Computed properties of Sc2InAl3N6 (P31m)

The starting structure is that of AlN (P6_3mc), with 1/6 of the Al replaced by In and 1/3 of the Al replaced by Sc in one ordered arrangement.

How was it computed?
PBEsol: plane-wave DFT (GPAW), gave the structure
PET-OMat-S+D3(BJ): machine-learned potential, relaxed for itself
LDA: plane-wave DFT (VASP), at the PBEsol geometry

Where are the atoms?
data_Sc2InAl3N6
_symmetry_space_group_name_H-M 'P31m'
_symmetry_Int_Tables_number 157
_cell_length_a 5.689
_cell_length_b 5.689
_cell_length_c 5.346
_cell_angle_alpha 90
_cell_angle_beta 90
_cell_angle_gamma 120
loop_
_atom_site_label
_atom_site_fract_x
_atom_site_fract_y
_atom_site_fract_z
N1 0.3333 0.6667 0.1028
N2 0 0.3404 0.6445
N3 0 0 0.0887
Al1 0 0.336 0.9967
Sc1 0.3333 0.6667 0.5044
In1 0 0 0.4934

Sc has 4 N at 2.02 to 2.15 Å; Al has 4 N at 1.88 to 1.97 Å; In has 4 N at 2.10 to 2.16 Å.

What does the calculation predict?
Property | Method and value
Band gap (eV) | PBEsol gives 2.61, LDA gives 2.67
Formation energy (eV/atom) | PBEsol gives −1.211, PET-OMat-S+D3(BJ) gives −1.274
Volume per atom (Å³) | PBEsol gives 12.49, PET-OMat-S+D3(BJ) gives 12.52
Bulk modulus (GPa) | PET-OMat-S+D3(BJ) gives 159
Harmonic-mean electron mass (m_e) | LDA gives 0.351
Harmonic-mean hole mass (m_e) | LDA gives 3.48
Shear modulus (GPa) | PET-OMat-S+D3(BJ) gives 69

In PBEsol the gap is indirect; the valence edge is mainly N p.

What is known of its stability?
At 0 K, PBEsol in the program VASP finds no imaginary vibration at the zone centre.

Computing times, on virtual CPUs of a shared server
Method | k-points | One run
PBEsol (GPAW) | 5×5×5 | 3 min on 4 CPUs
LDA (VASP) | 5×5×5 | not given
PET-OMat-S+D3(BJ) | n/a | under 1 s on 1 CPU
One run is the wall time to compute the 12-atom cell from scratch, at fixed geometry with those k-points, plus any analysis of its bands, orbitals and charges, which differs between methods.